Relaxed structures: NbCrB2

In NbCrB2, a fraction x of the Nb atoms was replaced by Ta. Every composition used one cell of 16 atoms with 4 of these sites, and the atoms and the lattice relaxed.

NbCrB2 (Pm), relaxed in r2SCAN (VASP):
{"group": "Pm", "cell": {"a": 3.126, "b": 3.032, "c": 4.454, "beta": 110.53}, "sites": [["B", "1a", 0.2903, 0, 0.5806], ["B", "1b", 0.4055, 0.5, 0.8111], ["Cr", "1b", 0.7135, 0.5, 0.4267], ["Nb", "1a", 0.0041, 0, 0.0085]]}

NbCrB2 (Pm), relaxed in PBEsol (GPAW):
{"group": "Pm", "cell": {"a": 3.11, "b": 3.015, "c": 4.436, "beta": 110.5}, "sites": [["B", "1a", 0.2902, 0, 0.5802], ["B", "1b", 0.4057, 0.5, 0.8118], ["Cr", "1b", 0.7136, 0.5, 0.4268], ["Nb", "1a", 0.0038, 0, 0.008]]}

TaNb3Cr4B8 (Cm), relaxed in PBEsol (GPAW):
{"group": "Cm", "cell": {"a": 8.868, "b": 6.031, "c": 6.247, "beta": 111.08}, "sites": [["B", "2a", 0.0324, 0.5, 0.645], ["B", "2a", 0.0325, 0, 0.6449], ["B", "2a", 0.2824, 0.5, 0.1449], ["B", "2a", 0.2824, 0, 0.1451], ["B", "4b", 0.1953, 0.2499, 0.2033], ["B", "4b", 0.4454, 0.25, 0.7031], ["Cr", "4b", 0.2154, 0.2501, 0.8571], ["Cr", "4b", 0.4647, 0.2503, 0.3558], ["Nb", "2a", 0.2472, 0, 0.5021], ["Nb", "2a", 0.2473, 0.5, 0.502], ["Nb", "2a", 0.4971, 0, 0.0019], ["Ta", "2a", 0.4967, 0.5, 0.0022]]}

TaNbCr2B4 (Cm), relaxed in PBEsol (GPAW):
{"group": "Cm", "cell": {"a": 8.857, "b": 6.032, "c": 6.246, "beta": 110.96}, "sites": [["B", "2a", 0.0325, 0.5, 0.6448], ["B", "2a", 0.0326, 0, 0.6449], ["B", "2a", 0.2824, 0.5, 0.1448], ["B", "2a", 0.2824, 0, 0.1452], ["B", "4b", 0.1949, 0.2499, 0.2035], ["B", "4b", 0.4452, 0.2501, 0.7033], ["Cr", "4b", 0.2155, 0.2504, 0.8568], ["Cr", "4b", 0.4651, 0.2502, 0.3559], ["Nb", "2a", 0.2473, 0, 0.502], ["Nb", "2a", 0.4974, 0, 0.0017], ["Ta", "2a", 0.247, 0.5, 0.5022], ["Ta", "2a", 0.4968, 0.5, 0.0022]]}

Ta3NbCr4B8 (Cm), relaxed in PBEsol (GPAW):
{"group": "Cm", "cell": {"a": 8.847, "b": 6.033, "c": 6.247, "beta": 110.84}, "sites": [["B", "2a", 0.0326, 0.5, 0.6446], ["B", "2a", 0.0327, 0, 0.6449], ["B", "2a", 0.2824, 0, 0.1451], ["B", "2a", 0.2824, 0.5, 0.145], ["B", "4b", 0.1945, 0.25, 0.2039], ["B", "4b", 0.4449, 0.2501, 0.7033], ["Cr", "4b", 0.2164, 0.2503, 0.858], ["Cr", "4b", 0.4647, 0.2499, 0.3545], ["Nb", "2a", 0.2475, 0, 0.5019], ["Ta", "2a", 0.2471, 0.5, 0.5023], ["Ta", "2a", 0.4969, 0.5, 0.002], ["Ta", "2a", 0.497, 0, 0.0018]]}

TaCrB2 (Pm), relaxed in r2SCAN (VASP):
{"group": "Pm", "cell": {"a": 3.133, "b": 3.033, "c": 4.426, "beta": 110.72}, "sites": [["B", "1a", 0.29, 0, 0.58], ["B", "1b", 0.4078, 0.5, 0.8155], ["Cr", "1b", 0.7119, 0.5, 0.4237], ["Ta", "1a", 0.0037, 0, 0.0076]]}

TaCrB2 (Pm), relaxed in PBEsol (GPAW):
{"group": "Pm", "cell": {"a": 3.122, "b": 3.017, "c": 4.418, "beta": 110.68}, "sites": [["B", "1a", 0.29, 0, 0.5797], ["B", "1b", 0.4073, 0.5, 0.815], ["Cr", "1b", 0.7125, 0.5, 0.4246], ["Ta", "1a", 0.0036, 0, 0.0076]]}
